Tetragonal Ag4Pt4Bi from first principles

Ag4Pt4Bi was derived from Pd4Au4Bi (I4/mmm) by replacing Au by Cd, then replacing Pd by Ag, then replacing Cd by Pt.

The geometry is from r2SCAN (our DFT code, 500 eV cutoff) under symmetry constraints. Values from the hybrid HSE06 (our DFT code), PBEsol (our DFT code) and the machine-learned potential PET-OMat-S follow a separate relaxation.

Computing times, on virtual CPUs of a shared AMD EPYC server
Method | k-points | One run
r2SCAN (our DFT code) | 8×8×8 | 66 s on 1 CPU
r2SCAN (VASP) | 8×8×8 | not given
PBEsol (our DFT code) | 8×8×8 | 43 s on 1 CPU
r2SCAN-L (VASP) | 8×8×8 | not given
r2SCAN (our DFT code, second run) | 8×8×8 | 60 s on 1 CPU
HSE12s (our DFT code) | 8×8×8 | 38 s on 16 CPUs
HSE06 (our DFT code) | 8×8×8 | 43 s on 16 CPUs
PET-OMat-S | n/a | under 1 s on 1 CPU
One run is the wall time to compute the 9-atom cell from scratch, at fixed geometry with those k-points, plus any analysis of its bands, orbitals and charges, which differs between methods.

HSE06 tends to make a metal's bands too wide and its moments too large, so a GGA is often nearer to measurement. The density of states is a broadened average over interpolated bands, and can be 20% or more from the value at the Fermi level itself.

data_Ag4Pt4Bi
_symmetry_space_group_name_H-M 'I4/mmm'
_symmetry_Int_Tables_number 139
_cell_length_a 8.585
_cell_length_b 8.585
_cell_length_c 4.208
_cell_angle_alpha 90
_cell_angle_beta 90
_cell_angle_gamma 90
loop_
_atom_site_label
_atom_site_fract_x
_atom_site_fract_y
_atom_site_fract_z
Ag1 0.3267 0.3267 0
Pt1 0 0.3412 0
Bi1 0 0 0

Property | r2SCAN | HSE06 | PBEsol | PET-OMat-S
Formation energy (eV/atom) | 0.033 | −0.016 | 0.040 | 0.024
Volume per atom (Å³) | 17.23 | 17.19 | 16.78 | 17.65
Bulk modulus (GPa) | n/a | n/a | 159 | 125
Density of states at E_F (states/eV per atom) | 0.48 | 0.34 | 0.52 | n/a
Shear modulus (GPa) | n/a | n/a | 36 | 31
Debye temperature from elasticity (K) | n/a | n/a | 201 | 187
Highest phonon at Γ (cm⁻¹) | n/a | n/a | 166 | 154

It has no band gap in r2SCAN, and the states at the Fermi level are mainly Pt d. It has none in HSE12s or HSE06 either.

At 0 K, PBEsol finds no imaginary vibration at the zone centre. In r2SCAN it is unstable against its elements.